Relaxed structures: YAsS

In YAsS, every As atom was replaced by P, Sb or Bi. Each began in the structure of YAsS, and the atoms and the lattice relaxed within its symmetry.

YAsS (Pnma), relaxed in PBE0 (VASP):
{"group": "Pnma", "cell": {"a": 16.9, "b": 3.804, "c": 3.832}, "sites": [["As", "4c", 0.0014, 0.25, 0.7136], ["S", "4c", 0.187, 0.75, 0.7381], ["Y", "4c", 0.1457, 0.25, 0.2355]]}

YAsS (Pnma), relaxed in rev-vdW-DF2 (CP2K):
{"group": "Pnma", "cell": {"a": 16.93, "b": 3.828, "c": 3.845}, "sites": [["As", "4c", 0.001, 0.25, 0.7257], ["S", "4c", 0.1872, 0.75, 0.7405], ["Y", "4c", 0.1462, 0.25, 0.2385]]}

YPS (Pnma), relaxed in PBEsol (our DFT code):
{"group": "Pnma", "cell": {"a": 16.649, "b": 3.651, "c": 3.727}, "sites": [["P", "4c", 0.0023, 0.25, 0.6969], ["S", "4c", 0.1873, 0.75, 0.7248], ["Y", "4c", 0.1409, 0.25, 0.2223]]}

YPS (Pnma), relaxed in r2SCAN (VASP):
{"group": "Pnma", "cell": {"a": 16.878, "b": 3.689, "c": 3.791}, "sites": [["P", "4c", 0.0028, 0.25, 0.6886], ["S", "4c", 0.1869, 0.75, 0.7237], ["Y", "4c", 0.1413, 0.25, 0.2203]]}

YPS (Pnma), relaxed in PBE0 (VASP):
{"group": "Pnma", "cell": {"a": 16.787, "b": 3.668, "c": 3.768}, "sites": [["P", "4c", 0.0026, 0.25, 0.6891], ["S", "4c", 0.1869, 0.75, 0.7236], ["Y", "4c", 0.1412, 0.25, 0.2205]]}

YPS (Pnma), relaxed in rev-vdW-DF2 (CP2K):
{"group": "Pnma", "cell": {"a": 16.761, "b": 3.695, "c": 3.775}, "sites": [["P", "4c", 0.0026, 0.25, 0.6961], ["S", "4c", 0.1874, 0.75, 0.7242], ["Y", "4c", 0.1413, 0.25, 0.2212]]}

YSbS (started in P4/nmm), relaxed in r2SCAN (VASP):
{"group": "Pmmn", "origin": 2, "cell": {"a": 4.068, "b": 4.078, "c": 8.648}, "sites": [["S", "2a", 0.25, 0.25, 0.6252], ["Sb", "2b", 0.25, 0.75, 0.9996], ["Y", "2a", 0.25, 0.25, 0.3078]]}

YSbS (P4/nmm), relaxed in rev-vdW-DF2 (CP2K):
{"group": "P4/nmm", "origin": 2, "cell": {"a": 4.094, "c": 8.61}, "sites": [["S", "2c", 0.25, 0.25, 0.6257], ["Sb", "2a", 0.25, 0.75, 0], ["Y", "2c", 0.25, 0.25, 0.309]]}

YBiS (P4/nmm), relaxed in rev-vdW-DF2 (CP2K):
{"group": "P4/nmm", "origin": 2, "cell": {"a": 4.231, "c": 8.696}, "sites": [["Bi", "2a", 0.25, 0.75, 0], ["S", "2c", 0.25, 0.25, 0.6259], ["Y", "2c", 0.25, 0.25, 0.3172]]}

YSbS (Pmmn), held on the lattice of YAsS, relaxed in PBEsol (our DFT code):
{"group": "Pmmn", "origin": 2, "cell": {"a": 3.777, "b": 3.806, "c": 8.389}, "sites": [["S", "2a", 0.25, 0.25, 0.3721], ["Sb", "2b", 0.25, 0.75, 0.9977], ["Y", "2a", 0.25, 0.25, 0.695]]}

YSbS (Pmmn), held on the lattice of YAsS, relaxed in r2SCAN (VASP):
{"group": "Pmmn", "origin": 2, "cell": {"a": 3.818, "b": 3.858, "c": 8.502}, "sites": [["S", "2a", 0.25, 0.25, 0.6265], ["Sb", "2b", 0.25, 0.75, 0.0009], ["Y", "2a", 0.25, 0.25, 0.3046]]}

YSbS (Pmmn), held on the lattice of YAsS, relaxed in rev-vdW-DF2 (CP2K):
{"group": "Pmmn", "origin": 2, "cell": {"a": 3.828, "b": 3.858, "c": 8.464}, "sites": [["S", "2a", 0.25, 0.25, 0.6266], ["Sb", "2b", 0.25, 0.75, 0.0025], ["Y", "2a", 0.25, 0.25, 0.3058]]}
